Relaxed structures from a DFT study of Y on Si's site in SiC (F-43m)

They can include metastable forms and reference structures, such as a clean host or a free molecule. Learned potentials proposed many of the starting structures, and made any amorphous part.

A periodic cell (C36Si35Y, charge -1), relaxed in r2SCAN:
72
Lattice="0 -4.3567 8.7134 8.7134 0 4.3567 -4.3567 8.7134 0" pbc="T T T"
C -1.079 3.263 1.086
C 1.282 1.27 1.274
Si 2.222 0.03 2.214
Si 0.043 2.219 2.208
Si -2.175 4.356 2.174
Si 2.188 4.375 2.191
Si 0.001 6.536 2.178
C -1.076 1.096 3.238
C 1.095 -1.088 3.259
C 3.315 1.096 3.311
C 1.107 3.31 3.3
C -1.089 5.446 3.266
C 3.262 5.467 3.281
C 1.093 7.625 3.275
Si 0.005 0.017 4.326
Si -2.165 2.171 4.338
Si 6.5 2.225 4.324
Si 4.379 0.003 4.377
Si 2.196 2.191 4.364
Si 0.001 4.354 4.356
Si 4.342 4.386 4.362
Si -2.181 6.533 4.354
Si 2.14 6.505 4.397
C 3.27 -1.095 5.444
C 1.102 1.085 5.432
C -1.06 3.248 5.402
C -3.27 5.437 5.446
C 5.464 1.093 5.453
C 3.271 3.28 5.458
C 1.045 5.412 5.463
C 5.447 5.452 5.452
C 3.092 7.44 5.632
Si -0.031 -2.144 6.488
Si 2.181 -0.005 6.53
Si 0.007 2.162 6.521
Si 4.364 2.184 6.536
Si -2.154 4.315 6.495
Si -0.017 6.523 6.543
Si 6.506 -0.03 6.569
Si 2.166 4.351 6.551
Si 4.329 6.499 6.576
C -3.089 3.079 7.449
C 1.1 -1.109 7.617
C 5.396 -1.099 7.643
C -1.045 1.042 7.616
C 3.263 1.094 7.617
C 1.075 3.254 7.626
C 5.451 3.268 7.625
C -1.117 5.432 7.616
C 3.26 5.401 7.67
Si 6.515 -2.18 8.708
Si 2.217 -2.148 8.742
Si 0.021 -0.023 8.708
Si 4.355 0.006 8.709
Si -2.142 2.136 8.684
Si 2.176 2.175 8.717
Si 4.353 4.336 8.734
Si -0.029 4.352 8.696
C 7.624 -1.052 9.745
C 5.388 -3.266 9.765
C 3.292 -1.039 9.806
C 1.089 1.085 9.804
C 5.455 1.068 9.753
C -1.096 3.261 9.8
C 3.262 3.257 9.819
Si 4.353 -2.156 10.894
Si 6.538 0.005 10.87
Si 4.385 2.143 10.862
Si 2.133 4.388 10.856
C 7.431 -3.075 11.787
C 5.41 -1.032 11.979
Y 8.706 -4.344 13.065

A periodic cell (C36Si35Y, charge +1), relaxed in r2SCAN:
72
Lattice="0 -4.3567 8.7134 8.7134 0 4.3567 -4.3567 8.7134 0" pbc="T T T"
C -1.076 3.23 1.077
C 1.373 1.281 1.366
Si -2.184 4.343 2.181
Si 2.191 4.376 2.194
Si 0.001 6.506 2.178
Si 2.263 -0.039 2.255
Si 0.015 2.224 2.26
C 1.102 -1.106 3.274
C -1.083 1.088 3.255
C 3.326 1.09 3.322
C 1.127 3.296 3.306
C -1.087 5.421 3.266
C 3.266 5.461 3.277
C 1.085 7.606 3.267
Si 0.017 0.008 4.334
Si -2.176 2.175 4.349
Si 4.381 -0.022 4.38
Si 2.204 2.175 4.382
Si 6.445 2.235 4.354
Si 0 4.356 4.372
Si 4.337 4.382 4.372
Si -2.171 6.513 4.355
Si 2.175 6.523 4.386
C 3.272 -1.112 5.445
C 1.101 1.071 5.441
C -1.068 3.245 5.421
C -3.275 5.424 5.44
C 5.455 1.081 5.455
C 3.273 3.273 5.461
C 1.073 5.425 5.456
C 5.452 5.435 5.451
C 3.173 7.521 5.56
Si -0.008 -2.133 6.436
Si 2.188 -0.02 6.526
Si 0.007 2.157 6.527
Si 4.354 2.175 6.543
Si -2.163 4.315 6.507
Si 2.172 4.35 6.547
Si -0.002 6.519 6.533
Si 4.346 6.515 6.547
Si 6.524 -0.032 6.561
C -3.154 3.153 7.522
C 1.085 -1.137 7.624
C 5.411 -1.094 7.633
C -1.064 1.053 7.619
C 3.261 1.075 7.617
C 1.081 3.248 7.621
C 5.446 3.256 7.625
C -1.103 5.429 7.615
C 3.265 5.421 7.648
Y -0.013 -4.059 8.692
Si 6.513 -2.187 8.691
Si 2.263 -2.141 8.718
Si 0.01 -0.019 8.707
Si 4.364 0.012 8.708
Si -2.169 2.149 8.699
Si 2.173 2.158 8.707
Si -0.027 4.327 8.688
Si 4.343 4.334 8.714
C 7.597 -1.053 9.746
C 5.381 -3.261 9.751
C 3.294 -1.045 9.824
C 1.089 1.068 9.8
C 5.447 1.087 9.774
C -1.084 3.244 9.804
C 3.253 3.248 9.801
Si 2.09 4.319 10.81
Si 4.353 -2.174 10.895
Si 6.532 0.02 10.872
Si 4.371 2.167 10.888
C 7.318 -3.042 11.68
C 5.41 -1.038 11.956

A periodic cell (C36Si35Y, charge +1, atomic moments summing to 1.4 μB), relaxed in r2SCAN:
72
Lattice="0 -4.3567 8.7134 8.7134 0 4.3567 -4.3567 8.7134 0" pbc="T T T"
C -1.085 3.258 1.09
C 1.31 1.298 1.324
Si 2.234 -0.014 2.244
Si -0.003 2.228 2.242
Si -2.182 4.352 2.188
Si 2.177 4.375 2.195
Si -0.003 6.524 2.187
C 1.09 -1.097 3.271
C -1.087 1.088 3.255
C 3.305 1.099 3.31
C 1.107 3.302 3.301
C -1.094 5.44 3.274
C 3.259 5.456 3.284
C 1.083 7.619 3.278
Si 0.007 0.014 4.339
Si 4.37 -0.004 4.381
Si 2.189 2.188 4.375
Si 6.468 2.233 4.368
Si 0.006 4.362 4.361
Si 4.339 4.376 4.373
Si -2.176 6.533 4.361
Si 2.156 6.52 4.391
C 1.099 1.079 5.44
C -1.059 3.236 5.404
C -3.277 5.431 5.449
C 3.266 -1.095 5.452
C 5.448 1.091 5.461
C 3.266 3.275 5.46
C 1.061 5.426 5.46
C 5.446 5.441 5.458
C 3.166 7.519 5.558
Si -0.009 -2.125 6.468
Si 2.182 -0.004 6.533
Si 0.014 2.16 6.527
Si 4.351 2.184 6.544
Si -2.126 4.338 6.469
Si 2.169 4.353 6.548
Si -0.005 6.529 6.534
Si 6.519 -0.022 6.552
Si 4.336 6.515 6.557
C -3.051 3.024 7.411
C 1.09 -1.113 7.624
C 5.412 -1.095 7.632
C -1.053 1.043 7.611
C 3.259 1.089 7.624
C 1.077 3.256 7.626
C 5.443 3.264 7.631
C -1.112 5.431 7.619
C 3.263 5.418 7.651
Y 0.086 -4.255 8.614
Si 6.516 -2.185 8.695
Si 2.239 -2.13 8.713
Si 0.015 -0.017 8.719
Si 4.349 -0.002 8.697
Si -2.128 2.106 8.723
Si 2.167 2.17 8.713
Si 6.536 2.17 8.696
Si -0.02 4.344 8.698
Si 4.343 4.339 8.719
C 5.395 -3.259 9.768
C 7.606 -1.06 9.753
C 3.287 -1.049 9.824
C 1.084 1.083 9.807
C 5.451 1.069 9.766
C -1.096 3.258 9.803
C 3.257 3.258 9.817
Si 2.104 4.347 10.843
Si 4.353 -2.167 10.9
Si 6.531 0.003 10.878
Si 4.341 2.115 10.85
C 7.379 -3.047 11.761
C 5.412 -1.042 11.975

A periodic cell (C36Si35Y, atomic moments summing to 0.7 μB), relaxed in r2SCAN:
72
Lattice="0 -4.3567 8.7134 8.7134 0 4.3567 -4.3567 8.7134 0" pbc="T T T"
C -1.071 3.251 1.089
C 1.264 1.228 1.256
Si 2.219 0.012 2.212
Si 0.047 2.204 2.22
Si -2.172 4.351 2.184
Si 2.187 4.363 2.192
Si 0.002 6.524 2.182
C -1.075 1.093 3.249
C 1.104 -1.098 3.268
C 3.312 1.086 3.308
C 1.106 3.301 3.302
C -1.082 5.435 3.273
C 3.265 5.455 3.278
C 1.097 7.619 3.281
Si 0.018 0.017 4.327
Si -2.162 2.172 4.346
Si 4.374 -0.001 4.377
Si 2.197 2.183 4.365
Si 6.46 2.258 4.368
Si 0.01 4.353 4.367
Si 4.34 4.382 4.371
Si -2.17 6.528 4.357
Si 2.159 6.5 4.396
C 3.275 -1.099 5.449
C 1.104 1.081 5.441
C -1.06 3.248 5.415
C 5.468 1.083 5.457
C 3.274 3.271 5.46
C -3.265 5.427 5.451
C 1.06 5.419 5.467
C 5.454 5.438 5.456
C 3.138 7.469 5.603
Si 0.013 -2.107 6.446
Si 2.188 -0.007 6.532
Si 0.01 2.162 6.53
Si 4.362 2.179 6.544
Si -2.147 4.312 6.511
Si -0.009 6.523 6.543
Si 6.524 -0.031 6.573
Si 2.173 4.347 6.551
Si 4.348 6.505 6.567
C -3.117 3.107 7.492
C 1.098 -1.115 7.627
C 5.406 -1.095 7.638
C -1.053 1.05 7.623
C 3.267 1.087 7.623
C 1.082 3.254 7.631
C 5.454 3.26 7.629
C -1.108 5.434 7.62
C 3.267 5.409 7.661
Si 2.224 -2.161 8.745
Si 6.518 -2.179 8.692
Si 0.019 -0.016 8.713
Si 4.36 0.005 8.713
Si -2.151 2.144 8.703
Si 2.176 2.166 8.716
Si -0.03 4.342 8.696
Si 4.355 4.336 8.724
C 7.61 -1.049 9.746
C 5.391 -3.253 9.762
C 3.288 -1.045 9.804
C 1.093 1.079 9.809
C 5.454 1.077 9.762
C -1.086 3.255 9.809
C 3.269 3.253 9.818
Si 2.096 4.339 10.817
Si 4.336 -2.162 10.892
Si 6.537 0.021 10.873
Si 4.384 2.141 10.879
C 7.328 -2.982 11.683
C 5.409 -1.037 11.963
Y 8.637 -4.248 12.996

A periodic cell (C72Si71Y, charge -1), relaxed in r2SCAN:
144
Lattice="-8.7134 -6.535 6.535 -8.7134 -6.535 -6.535 8.7134 -6.535 6.535" pbc="T T T"
Si -8.746 -8.748 -4.321
Si -6.501 -6.5 -4.321
C -5.458 -9.795 -3.274
C -7.628 -7.619 -3.272
C -5.407 -5.436 -3.225
Si -13.08 -10.894 -2.175
Si -8.716 -10.91 -2.158
Si -4.366 -10.879 -2.19
Si -10.899 -8.722 -2.17
Si -6.543 -8.706 -2.182
Si -4.343 -6.528 -2.161
C -5.441 -11.977 -1.091
C -11.989 -9.804 -1.085
C -7.621 -9.806 -1.087
C -3.31 -9.756 -1.098
C -9.799 -7.629 -1.091
C -5.461 -7.609 -1.089
C -3.256 -5.445 -1.078
Si -8.715 -13.068 0
Si -4.349 -13.068 -0.001
Y -0.002 -13.067 -0.002
Si -10.9 -10.893 0.001
Si -6.53 -10.893 -0.002
Si -2.216 -10.851 -0.033
Si -8.715 -8.718 -0.001
Si -4.373 -8.692 -0.006
Si -0.001 -8.715 -0.001
Si -6.552 -6.532 -0.001
Si -2.165 -6.533 -0.001
Si -4.373 -4.373 0.003
Si -0.002 -4.351 -0.001
Si -2.215 -2.213 0.031
C -11.989 -11.978 1.09
C -7.621 -11.991 1.077
C -3.262 -11.981 1.086
C -9.807 -9.807 1.085
C -5.441 -9.804 1.083
C -1.088 -9.803 1.085
C -7.63 -7.629 1.089
C -3.256 -7.62 1.076
C 1.083 -7.622 1.095
C -5.461 -5.456 1.086
C -1.086 -5.443 1.095
C -3.31 -3.309 1.096
C 1.084 -3.263 1.086
C 1.271 -11.793 1.273
C -1.274 -1.272 1.273
Si -4.366 -15.257 2.188
Si -10.9 -13.067 2.174
Si -6.529 -13.07 2.175
Si -2.215 -13.1 2.215
Si -13.063 -10.879 2.188
Si -8.714 -10.911 2.157
Si -4.35 -10.894 2.173
Si 0.029 -10.852 2.214
Si -10.887 -8.707 2.18
Si -6.531 -8.722 2.168
Si -2.174 -8.713 2.172
Si 2.182 -8.702 2.188
Si -4.344 -6.537 2.158
Si -0.002 -6.533 2.184
Si -2.186 -4.363 2.188
Si 2.171 -4.352 2.173
C -7.625 -9.845 3.223
C -5.407 -7.63 3.222
C -11.989 -14.152 3.263
C -7.622 -14.155 3.261
C -3.309 -14.165 3.31
C -9.807 -11.983 3.261
C -5.441 -11.984 3.264
C -1.087 -11.981 3.263
C -11.972 -9.795 3.273
C -3.259 -9.806 3.261
C 1.088 -9.756 3.31
C -9.801 -7.619 3.27
C -1.095 -7.618 3.272
C 3.272 -7.617 3.27
C -3.276 -5.449 3.27
C 1.091 -5.447 3.273
C -1.092 -3.309 3.311
Si -10.898 -15.237 4.345
Si -8.714 -13.068 4.349
Si -6.531 -10.899 4.345
Si -8.684 -8.749 4.319
Si -4.351 -8.722 4.345
Si -6.501 -6.566 4.318
Si -6.542 -15.249 4.361
Si -4.373 -13.073 4.375
Si -0.001 -13.068 4.351
Si -10.887 -10.887 4.361
Si -2.174 -10.895 4.353
Si 2.182 -10.878 4.364
Si -0.001 -8.691 4.376
Si 4.363 -8.707 4.36
Si -2.187 -6.534 4.359
Si 2.184 -6.531 4.359
C -9.989 -18.328 5.259
C -7.443 -7.808 5.26
C -7.629 -16.338 5.448
C -9.799 -14.157 5.439
C -7.63 -11.979 5.439
C -3.255 -11.992 5.447
C 1.083 -11.972 5.444
C -9.801 -9.798 5.448
C -5.406 -9.845 5.437
C -1.095 -9.795 5.448
C 3.272 -9.797 5.45
C -3.276 -7.624 5.443
C 5.451 -7.619 5.448
C -5.455 -5.447 5.447
C -5.46 -14.156 5.458
C 1.091 -7.611 5.456
C -1.095 -5.455 5.456
Si -4.342 -15.227 6.539
Si -6.551 -13.068 6.534
Si -2.165 -13.069 6.534
Si -4.343 -10.909 6.529
Si -0.002 -10.883 6.534
Si -6.502 -8.749 6.502
Si -2.188 -8.708 6.532
Si 2.184 -8.708 6.535
Si -4.368 -6.533 6.534
Si -6.501 -17.387 6.566
C -5.407 -16.292 7.631
C -3.255 -14.145 7.623
C -5.461 -11.981 7.611
C -1.085 -11.973 7.623
C -3.276 -9.797 7.618
C 1.091 -9.794 7.62
C -5.454 -7.62 7.621
C -1.095 -7.612 7.612
C 3.273 -7.624 7.625
Si -4.373 -13.064 8.694
Si -0.002 -13.069 8.717
Si -2.185 -10.879 8.703
Si 2.17 -10.894 8.715
Si -4.366 -8.707 8.708
Si -0.002 -8.691 8.692
C -3.31 -11.97 9.758
C 1.085 -11.982 9.805
C -1.092 -9.757 9.757
C 3.256 -9.806 9.807
Si -2.216 -13.035 10.853
Si -0.032 -10.852 10.854

A periodic cell (C72Si71Y, charge +1, atomic moments summing to 1.4 μB), relaxed in r2SCAN:
144
Lattice="-8.7134 -6.535 6.535 -8.7134 -6.535 -6.535 8.7134 -6.535 6.535" pbc="T T T"
Si -6.47 -6.545 -4.278
C -7.627 -7.621 -3.27
C -5.407 -5.423 -3.227
Si -4.365 -10.881 -2.186
Si -10.894 -8.713 -2.18
Si -6.539 -8.714 -2.175
Si -4.338 -6.535 -2.155
C -11.986 -9.798 -1.09
C -7.624 -9.804 -1.089
C -3.298 -9.765 -1.099
C -9.799 -7.624 -1.095
C -5.457 -7.613 -1.09
C -3.259 -5.442 -1.08
Si -4.356 -13.066 -0.002
Y -17.262 -13.035 -0.027
Si -10.897 -10.888 -0.005
Si -6.532 -10.892 -0.006
Si -2.218 -10.861 -0.023
Si -8.714 -8.715 -0.006
Si -4.368 -8.698 -0.008
Si -0.001 -8.705 0.001
Si -6.545 -6.53 -0.004
Si -2.166 -6.53 -0.002
Si -4.365 -4.36 0.002
Si -2.205 -2.19 0.015
C -9.81 -14.147 1.078
C -11.99 -11.975 1.086
C -7.621 -11.986 1.077
C -3.269 -11.976 1.085
C -9.808 -9.801 1.083
C -5.442 -9.803 1.078
C -1.091 -9.799 1.083
C -7.628 -7.625 1.085
C -3.259 -7.62 1.075
C 1.086 -7.618 1.09
C -5.457 -5.448 1.085
C -1.086 -5.44 1.09
C -3.291 -3.288 1.09
C 1.086 -3.266 1.087
C -1.208 -1.202 1.202
C 1.342 -11.718 1.351
Si -4.337 -6.525 2.149
Si -10.898 -13.065 2.173
Si -6.532 -13.07 2.171
Si -2.205 -13.084 2.19
Si -13.054 -10.876 2.186
Si -8.723 -10.911 2.151
Si -4.355 -10.892 2.171
Si -0.026 -10.818 2.247
Si -10.894 -8.707 2.172
Si -6.531 -8.721 2.152
Si -2.182 -8.706 2.174
Si 2.183 -8.685 2.187
Si -0.002 -6.528 2.181
Si -2.181 -4.355 2.179
Si 2.174 -4.359 2.18
Si -0.026 -2.2 2.2
C -7.613 -9.837 3.223
C -5.408 -7.639 3.221
C -5.454 -16.335 3.266
C -11.988 -14.151 3.262
C -7.626 -14.152 3.26
C -3.291 -14.158 3.288
C -9.809 -11.979 3.26
C -5.443 -11.983 3.259
C -1.091 -11.979 3.264
C -11.974 -9.792 3.27
C -3.26 -9.804 3.258
C 1.101 -9.757 3.304
C -9.805 -7.616 3.267
C -1.095 -7.617 3.267
C 3.272 -7.612 3.269
C -3.273 -5.444 3.265
C 1.089 -5.445 3.27
C -1.091 -3.292 3.292
C 3.259 -3.26 3.261
Si -8.745 -17.385 4.317
Si -10.898 -15.237 4.348
Si -6.538 -15.238 4.348
Si -8.715 -13.066 4.347
Si -6.53 -10.907 4.341
Si -8.738 -8.779 4.288
Si -4.34 -8.72 4.343
Si -6.468 -6.522 4.272
Si -4.354 -4.344 4.345
Si -4.365 -13.07 4.361
Si -0.001 -13.063 4.356
Si -10.894 -10.891 4.356
Si -2.181 -10.89 4.357
Si 2.183 -10.875 4.376
Si -0.01 -8.685 4.378
Si 4.358 -8.704 4.358
Si -2.183 -6.529 4.355
Si 2.182 -6.528 4.358
Si -0.002 -4.366 4.367
C -7.375 -7.883 5.19
C -9.956 -18.366 5.301
C -7.629 -16.335 5.444
C -9.799 -14.157 5.439
C -5.456 -14.153 5.449
C -7.628 -11.976 5.438
C -3.258 -11.989 5.442
C 1.085 -11.971 5.443
C -9.806 -9.799 5.445
C -5.405 -9.843 5.424
C -1.095 -9.795 5.446
C 3.272 -9.793 5.45
C -3.276 -7.62 5.441
C 5.444 -7.618 5.443
C -5.456 -5.444 5.445
C -1.095 -5.448 5.449
C 3.271 -5.441 5.442
C 1.093 -7.611 5.452
Si -6.465 -17.339 6.521
Si -4.337 -15.217 6.526
Si -6.545 -13.064 6.531
Si -2.165 -13.066 6.531
Si -8.716 -10.89 6.53
Si -4.338 -10.913 6.536
Si -0.002 -10.882 6.533
Si -6.472 -8.791 6.543
Si -2.184 -8.706 6.532
Si 2.182 -8.705 6.536
Si -4.355 -6.531 6.531
Si -0.005 -6.531 6.532
C -5.407 -16.288 7.639
C -3.258 -14.142 7.621
C -5.455 -11.978 7.614
C -1.086 -11.973 7.622
C -3.274 -9.796 7.617
C 1.088 -9.793 7.619
C -5.456 -7.617 7.619
C 3.27 -7.622 7.623
Si -4.367 -13.06 8.7
Si -0.002 -13.069 8.706
Si -2.184 -10.882 8.702
Si 2.175 -10.882 8.705
Si -4.356 -8.716 8.716
Si -0.003 -8.693 8.694
Si 4.353 -8.713 8.714
C -3.297 -11.969 9.768
C 1.083 -11.978 9.801
C -1.095 -9.765 9.766
Si -2.217 -13.046 10.864

A periodic cell (C72Si71Y, atomic moments summing to 0.7 μB), relaxed in r2SCAN:
144
Lattice="-8.7134 -6.535 6.535 -8.7134 -6.535 -6.535 8.7134 -6.535 6.535" pbc="T T T"
Si -6.509 -6.515 -4.328
C -7.626 -7.622 -3.268
C -5.416 -5.439 -3.233
Si -4.382 -10.877 -2.192
Si -10.894 -8.722 -2.172
Si -6.545 -8.707 -2.18
Si -8.713 -6.536 -2.181
Si -4.348 -6.527 -2.164
C -11.986 -9.804 -1.086
C -7.622 -9.806 -1.086
C -3.316 -9.751 -1.11
C -9.799 -7.628 -1.09
C -5.461 -7.61 -1.089
C -3.259 -5.447 -1.079
Si -10.898 -10.894 0
Si -6.534 -10.892 0
Si -2.26 -10.809 0.011
Si -8.715 -8.718 -0.001
Si -4.382 -8.684 0.003
Si -0.002 -8.709 -0.001
Si -6.551 -6.532 0
Si -2.169 -6.531 0.001
Si -4.369 -4.371 0.003
Si 0 -4.354 0.002
Si -2.203 -2.216 0.031
C -11.988 -11.977 1.089
C -7.621 -11.99 1.081
C -3.262 -11.983 1.087
C -9.805 -9.807 1.086
C -5.442 -9.804 1.085
C -1.087 -9.805 1.087
C -7.63 -7.627 1.091
C -3.258 -7.622 1.08
C 1.083 -7.625 1.093
C -5.458 -5.456 1.088
C -1.086 -5.445 1.094
C -3.302 -3.302 1.096
C 1.087 -3.267 1.088
C 1.244 -11.832 1.245
C -1.235 -1.241 1.242
Si -10.899 -13.064 2.173
Si -6.529 -13.069 2.175
Si -2.203 -13.1 2.217
Si -13.066 -10.885 2.187
Si -8.714 -10.908 2.161
Si -4.356 -10.891 2.183
Si 0.029 -10.866 2.217
Si -10.89 -8.717 2.175
Si -6.533 -8.721 2.172
Si -2.178 -8.709 2.183
Si 2.18 -8.707 2.186
Si -4.345 -6.536 2.165
Si -0.002 -6.533 2.184
Si -2.181 -4.362 2.188
Si 2.169 -4.355 2.174
Si -0.02 -2.205 2.206
C -7.624 -9.838 3.231
C -5.414 -7.63 3.231
C -7.621 -14.156 3.263
C -3.301 -14.165 3.303
C -11.99 -14.149 3.262
C -9.806 -11.983 3.262
C -5.442 -11.985 3.266
C -1.088 -11.982 3.267
C -11.974 -9.799 3.272
C -3.261 -9.806 3.264
C 1.089 -9.765 3.303
C -9.8 -7.622 3.272
C -1.093 -7.62 3.272
C 3.271 -7.62 3.27
C -3.273 -5.449 3.269
C 1.09 -5.449 3.272
C -1.088 -3.301 3.302
C 3.253 -3.259 3.26
Si -10.902 -15.221 4.343
Si -8.713 -13.066 4.349
Si -6.531 -10.898 4.35
Si -8.685 -8.752 4.332
Si -6.498 -6.566 4.332
Si -6.533 -15.245 4.357
Si -4.368 -13.073 4.372
Si -10.888 -10.892 4.36
Si -2.175 -10.895 4.357
Si 2.182 -10.884 4.363
Si -4.353 -8.721 4.351
Si -0.001 -8.695 4.374
Si 4.357 -8.717 4.357
Si -2.185 -6.534 4.359
Si 2.179 -6.533 4.358
Si -4.36 -4.359 4.36
Si -0.002 -4.371 4.372
C -7.469 -7.782 5.299
C -7.628 -16.341 5.449
C -9.8 -14.157 5.44
C -7.629 -11.98 5.44
C -3.258 -11.991 5.448
C 1.084 -11.974 5.446
C -9.802 -9.802 5.448
C -5.415 -9.837 5.44
C -1.094 -9.796 5.448
C -3.275 -7.624 5.443
C 5.451 -7.622 5.449
C -5.45 -5.447 5.447
C 3.27 -5.443 5.444
C -5.457 -14.158 5.456
C 3.271 -9.799 5.451
C 1.092 -7.614 5.455
C -1.094 -5.453 5.454
Si -4.344 -15.234 6.537
Si -6.55 -13.07 6.533
Si -2.168 -13.071 6.532
Si -4.348 -10.906 6.527
Si -0.001 -10.884 6.532
Si -6.508 -8.743 6.517
Si -2.187 -8.708 6.529
Si 2.184 -8.709 6.534
Si -4.363 -6.536 6.536
Si -0.001 -6.531 6.532
Si 4.356 -6.532 6.534
Si -6.497 -17.401 6.565
C -5.414 -16.3 7.63
C -3.257 -14.149 7.623
C -5.461 -11.981 7.612
C -1.087 -11.974 7.623
C -3.277 -9.796 7.614
C 1.092 -9.797 7.621
C -5.45 -7.623 7.623
C -1.096 -7.612 7.612
C 3.274 -7.624 7.625
Si -4.382 -13.073 8.685
Si -0.003 -13.069 8.711
Si -2.189 -10.878 8.687
Si 2.18 -10.892 8.711
Si -4.366 -8.707 8.708
Si 0.005 -8.683 8.684
Si 4.352 -8.72 8.721
C -3.316 -11.959 9.753
C 1.086 -11.984 9.807
C -1.106 -9.752 9.752
C 3.26 -9.806 9.807
Si -2.26 -13.08 10.811
Si 0.01 -10.81 10.811
C -1.381 -11.691 11.691
Y -0.087 -12.977 12.977

A periodic cell (C36Si35Y, charge +1, net moment 2 μB), relaxed in HSE06:
72
Lattice="0 -4.3567 8.7134 8.7134 0 4.3567 -4.3567 8.7134 0" pbc="T T T"
C -1.098 3.265 1.089
C 1.339 1.341 1.355
Si -0.033 2.247 2.246
Si -2.193 4.353 2.188
Si 2.174 4.376 2.188
Si -0.002 6.53 2.189
Si 2.245 -0.019 2.263
C 1.083 -1.09 3.269
C -1.095 1.093 3.254
C 3.305 1.107 3.308
C 1.107 3.297 3.297
C -1.099 5.443 3.268
C 3.251 5.461 3.28
C 1.077 7.625 3.27
Si -0.005 0.015 4.342
Si 6.492 2.205 4.341
Si 4.373 -0.002 4.38
Si 2.188 2.187 4.377
Si 0.001 4.371 4.356
Si 4.337 4.372 4.36
Si -2.186 6.533 4.357
Si 2.15 6.533 4.382
C 3.26 -1.094 5.444
C 1.091 1.085 5.438
C -1.063 3.242 5.403
C -3.284 5.438 5.447
C 5.444 1.094 5.456
C 3.263 3.279 5.456
C 1.061 5.431 5.456
C 5.437 5.444 5.453
C 3.159 7.517 5.56
Si -2.121 4.364 6.447
Si 4.346 -2.177 6.528
Si -0.038 -2.145 6.491
Si 2.176 -0.002 6.525
Si 6.511 -0.017 6.546
Si 0.01 2.165 6.526
Si 4.348 2.18 6.537
Si 2.167 4.356 6.544
Si 4.328 6.512 6.564
C -3.021 2.994 7.368
C 1.087 -1.107 7.619
C 5.41 -1.099 7.631
C -1.054 1.044 7.611
C 3.251 1.09 7.621
C 1.073 3.261 7.622
C 5.436 3.262 7.628
C -1.12 5.432 7.619
C 3.256 5.417 7.654
Si 6.515 -2.182 8.706
Si 2.247 -2.104 8.698
Si 0.015 -0.024 8.721
Si 4.351 0.004 8.692
Si -2.116 2.089 8.735
Si 2.161 2.176 8.71
Si 6.529 2.173 8.696
Si 4.342 4.339 8.721
Y -4.188 4.387 8.672
Si -0.019 4.35 8.699
C 5.397 -3.268 9.77
C 7.612 -1.062 9.76
C 3.29 -1.044 9.82
C 1.079 1.086 9.805
C 5.453 1.065 9.766
C -1.104 3.264 9.8
C 3.249 3.261 9.811
Si 4.315 2.108 10.827
Si 4.363 -2.165 10.896
Si 6.531 -0.008 10.88
Si 2.127 4.374 10.866
C 7.463 -3.128 11.836
C 5.415 -1.05 11.983

A periodic cell (C36Si35Y, charge -1), relaxed in HSE06:
72
Lattice="0 -4.3567 8.7134 8.7134 0 4.3567 -4.3567 8.7134 0" pbc="T T T"
C -1.082 3.265 1.083
C 1.278 1.266 1.271
Si 2.222 0.029 2.216
Si 0.039 2.22 2.207
Si -2.176 4.357 2.175
Si 2.185 4.371 2.189
Si -0.001 6.539 2.18
C -1.076 1.098 3.242
C 1.093 -1.087 3.264
C 3.313 1.096 3.312
C 1.101 3.31 3.301
C -1.088 5.445 3.266
C 3.258 5.464 3.278
C 1.093 7.628 3.274
Si 0.006 0.021 4.329
Si -2.167 2.172 4.339
Si 6.501 2.222 4.323
Si 4.38 0.004 4.376
Si 2.19 2.189 4.363
Si 0.001 4.356 4.361
Si 4.339 4.385 4.359
Si -2.179 6.534 4.356
Si 2.14 6.505 4.395
C 3.269 -1.091 5.445
C 1.099 1.09 5.44
C -1.063 3.25 5.403
C -3.273 5.437 5.443
C 5.445 5.447 5.448
C 5.465 1.091 5.454
C 3.271 3.275 5.454
C 1.047 5.416 5.463
C 3.098 7.444 5.626
Si -0.028 -2.14 6.487
Si 2.179 -0.005 6.532
Si 0.003 2.168 6.527
Si 4.361 2.179 6.535
Si -2.154 4.319 6.494
Si 2.171 4.351 6.545
Si -0.017 6.526 6.541
Si 6.511 -0.03 6.569
Si 4.333 6.499 6.574
C -3.093 3.086 7.453
C 1.1 -1.107 7.621
C 5.401 -1.099 7.641
C -1.048 1.044 7.619
C 3.262 1.093 7.621
C 1.082 3.258 7.624
C 5.449 3.264 7.622
C -1.115 5.434 7.614
C 3.265 5.401 7.666
Si 6.521 -2.18 8.706
Si 2.219 -2.149 8.741
Si 0.021 -0.021 8.709
Si 4.353 0 8.708
Si -2.144 2.139 8.686
Si 2.175 2.178 8.719
Si 4.354 4.332 8.733
Si -0.029 4.352 8.693
C 7.623 -1.049 9.747
C 5.394 -3.268 9.76
C 3.292 -1.042 9.809
C 1.089 1.087 9.806
C 5.453 1.063 9.751
C -1.094 3.265 9.8
C 3.268 3.253 9.821
Si 4.354 -2.162 10.891
Si 6.536 0.006 10.874
Si 4.389 2.137 10.864
Si 2.135 4.386 10.853
C 7.438 -3.08 11.787
C 5.408 -1.038 11.979
Y 8.708 -4.348 13.065
